Relaxed structures: MnAuNiIn

The Mn and In atoms of MnAuNiIn were arranged in different patterns on the sites that they share. All patterns used one cell of 16 atoms with 8 of these sites, and the atoms and the lattice relaxed.

MnAuNiIn (P42/mmc), spin-polarized, relaxed in PBEsol (VASP):
{"group": "P4_2/mmc", "cell": {"a": 4.012, "c": 7.582}, "sites": [["Au", "2d", 0, 0.5, 0.5], ["In", "2f", 0.5, 0.5, 0.25], ["Mn", "2e", 0, 0, 0.25], ["Ni", "2c", 0, 0.5, 0]]}

MnAuNiIn (P4/nmm), spin-polarized, relaxed in PBEsol (VASP):
{"group": "P4/nmm", "origin": 2, "cell": {"a": 4.474, "c": 6.184}, "sites": [["Au", "2c", 0.25, 0.25, 0.7232], ["In", "2a", 0.25, 0.75, 0], ["Mn", "2b", 0.25, 0.75, 0.5], ["Ni", "2c", 0.25, 0.25, 0.2823]]}
